Relaxed structures: GaAlB2N4

Films of GaAlB2N4 with (11-20) faces were cut to different thicknesses. Each has the bulk's composition, and bare surfaces. The in-plane lattice was held at the bulk's, and all atoms relaxed.

The (11-20) surface of GaAlB2N4 (P3m1), 4.3 Å film, relaxed in PBEsol (Quantum ESPRESSO):
24
Lattice="9.4607 0 0 0 4.9567 0 0 0 15.8618" pbc="T T F"
N 0.829 4.108 6.41
N 5.634 4.103 6.368
Ga 4.638 0.698 6.474
Al 9.42 0.731 6.502
N 7.617 0.743 6.673
N 2.785 0.762 6.654
B 2.17 4.358 6.817
B 6.968 4.367 6.815
N 0.735 1.634 7.931
B 2.289 1.63 7.931
N 5.514 1.607 7.931
B 7.074 1.607 7.931
Al 0.031 3.315 7.931
N 2.791 3.324 7.931
Ga 4.763 3.307 7.931
N 7.566 3.318 7.931
B 2.17 4.358 9.044
B 6.968 4.367 9.047
N 7.617 0.743 9.189
N 2.785 0.762 9.208
Ga 4.638 0.698 9.388
Al 9.42 0.731 9.36
N 0.829 4.108 9.452
N 5.634 4.103 9.494

The (11-20) surface of GaAlB2N4 (P3m1), 5.7 Å film, relaxed in PBEsol (Quantum ESPRESSO):
32
Lattice="9.4607 0 0 0 4.9567 0 0 0 17.2926" pbc="T T F"
N 5.613 4.126 6.258
N 0.808 4.187 6.336
Ga 4.64 0.701 6.444
Al 9.389 0.767 6.491
N 2.821 0.693 6.745
N 7.619 0.641 6.77
B 2.176 4.305 6.781
B 6.969 4.262 6.769
B 2.199 1.84 7.371
B 6.973 1.797 7.359
N 7.65 3.114 7.355
N 2.86 3.165 7.37
N 0.764 1.701 7.836
N 5.543 1.657 7.813
Ga 4.73 3.331 7.757
Al 0.011 3.367 7.784
Al 0.011 0.888 9.508
Ga 4.73 0.853 9.536
N 5.543 4.135 9.479
N 0.764 4.179 9.457
N 7.65 0.635 9.938
N 2.86 0.687 9.922
B 2.199 4.318 9.922
B 6.973 4.275 9.934
B 2.176 1.827 10.512
B 6.969 1.783 10.524
N 7.619 3.119 10.522
N 2.821 3.171 10.548
Ga 4.64 3.18 10.848
Al 9.389 3.246 10.802
N 5.613 1.647 11.035
N 0.808 1.708 10.957

The (11-20) surface of GaAlB2N4 (P3m1), 7.2 Å film, relaxed in PBEsol (Quantum ESPRESSO):
40
Lattice="9.4607 0 0 0 4.9567 0 0 0 18.7235" pbc="T T F"
N 5.684 4.112 6.327
Ga 4.668 0.693 6.45
N 0.869 4.124 6.376
Al 9.451 0.731 6.498
N 2.848 0.722 6.818
N 7.69 0.681 6.867
B 2.175 4.343 6.918
B 6.975 4.334 6.926
N 5.513 1.635 7.837
Al 0 3.332 7.826
Ga 4.718 3.316 7.795
N 0.731 1.665 7.874
B 2.27 1.646 7.976
B 7.051 1.621 7.979
N 2.766 3.323 7.98
N 7.545 3.301 7.981
Ga 4.671 0.849 9.362
N 2.726 0.899 9.362
N 7.5 0.902 9.362
Al 9.409 0.854 9.362
N 0.7 4.127 9.362
B 2.239 4.135 9.362
N 5.484 4.102 9.362
B 7.011 4.103 9.362
B 2.27 1.646 10.748
B 7.051 1.621 10.744
N 2.766 3.323 10.743
N 7.545 3.301 10.742
N 0.731 1.665 10.85
N 5.513 1.635 10.887
Al 0 3.332 10.897
Ga 4.718 3.316 10.929
B 2.175 4.343 11.806
B 6.975 4.334 11.798
N 2.848 0.722 11.906
N 7.69 0.681 11.857
Al 9.451 0.731 12.226
Ga 4.668 0.693 12.274
N 0.869 4.124 12.347
N 5.684 4.112 12.397
